Relaxed structures: HfV2Ga4

One point defect at a time was put into HfV2Ga4: Ga vacancy; Hf vacancy; V-on-Hf antisite. The perfect cell has 28 atoms. Its lattice was held, and the atoms relaxed.

A neutral Ga vacancy in HfV2Ga4 (I4/mmm), 28-atom cell, relaxed in r2SCAN:
{"group": "Imm2", "cell": {"a": 9.057, "b": 10.297, "c": 9.057}, "sites": [["Ga", "2a", 0, 0, 0.2993], ["Ga", "2b", 0, 0.5, 0.3029], ["Ga", "2b", 0, 0.5, 0.6973], ["Ga", "4c", 0.1808, 0, 0.5143], ["Ga", "4c", 0.1983, 0.5, 0.5007], ["Ga", "4d", 0, 0.2356, 0.7976], ["Ga", "4d", 0, 0.2471, 0.1947], ["Ga", "8e", 0.1966, 0.2546, 0.9997], ["Hf", "2a", 0, 0, 0.9814], ["Hf", "2b", 0, 0.5, 0.9966], ["Hf", "4d", 0, 0.2516, 0.4975], ["V", "8e", 0.2465, 0.3737, 0.253], ["V", "8e", 0.249, 0.3753, 0.7513]]}

A neutral Ga vacancy in HfV2Ga4 (I4/mmm), 28-atom cell, relaxed in PBEsol:
{"group": "Imm2", "cell": {"a": 9.015, "b": 10.238, "c": 9.015}, "sites": [["Ga", "2a", 0, 0, 0.2962], ["Ga", "2b", 0, 0.5, 0.3032], ["Ga", "2b", 0, 0.5, 0.6983], ["Ga", "4c", 0.1789, 0, 0.5148], ["Ga", "4c", 0.1988, 0.5, 0.5013], ["Ga", "4d", 0, 0.2357, 0.7967], ["Ga", "4d", 0, 0.2478, 0.1951], ["Ga", "8e", 0.197, 0.2546, 0.9998], ["Hf", "2a", 0, 0, 0.9777], ["Hf", "2b", 0, 0.5, 0.9975], ["Hf", "4d", 0, 0.2519, 0.4971], ["V", "8e", 0.2466, 0.3743, 0.2534], ["V", "8e", 0.249, 0.3755, 0.7517]]}

A neutral Hf vacancy in HfV2Ga4 (I4/mmm), 28-atom cell, relaxed in r2SCAN:
{"group": "I4/mmm", "cell": {"a": 9.057, "c": 10.297}, "sites": [["Ga", "8i", 0, 0.2636, 0], ["Ga", "8j", 0, 0.3172, 0.5], ["Ga", "16n", 0, 0.1987, 0.254], ["Hf", "2b", 0, 0, 0.5], ["Hf", "4d", 0, 0.5, 0.25], ["V", "16m", 0.2471, 0.2471, 0.3758]]}

A neutral Hf vacancy in HfV2Ga4 (I4/mmm), 28-atom cell, relaxed in PBEsol:
{"group": "I4/mmm", "cell": {"a": 9.015, "c": 10.238}, "sites": [["Ga", "8i", 0, 0.2609, 0], ["Ga", "8j", 0, 0.3181, 0.5], ["Ga", "16n", 0, 0.1992, 0.2542], ["Hf", "2b", 0, 0, 0.5], ["Hf", "4d", 0, 0.5, 0.25], ["V", "16m", 0.2471, 0.2471, 0.3762]]}

A neutral V-on-Hf antisite in HfV2Ga4 (I4/mmm), 28-atom cell, spin-polarized, relaxed in r2SCAN:
{"group": "I4/mmm", "cell": {"a": 9.057, "c": 10.297}, "sites": [["Ga", "8i", 0, 0.2934, 0], ["Ga", "8j", 0, 0.3067, 0.5], ["Ga", "16n", 0, 0.1969, 0.2504], ["Hf", "2b", 0, 0, 0.5], ["Hf", "4d", 0, 0.5, 0.25], ["V", "2a", 0, 0, 0], ["V", "16m", 0.2487, 0.2487, 0.375]]}

A neutral V-on-Hf antisite in HfV2Ga4 (I4/mmm), 28-atom cell, spin-polarized, relaxed in PBEsol:
{"group": "I4/mmm", "cell": {"a": 9.015, "c": 10.238}, "sites": [["Ga", "8i", 0, 0.2905, 0], ["Ga", "8j", 0, 0.3069, 0.5], ["Ga", "16n", 0, 0.1969, 0.2493], ["Hf", "2b", 0, 0, 0.5], ["Hf", "4d", 0, 0.5, 0.25], ["V", "2a", 0, 0, 0], ["V", "16m", 0.2487, 0.2487, 0.3746]]}
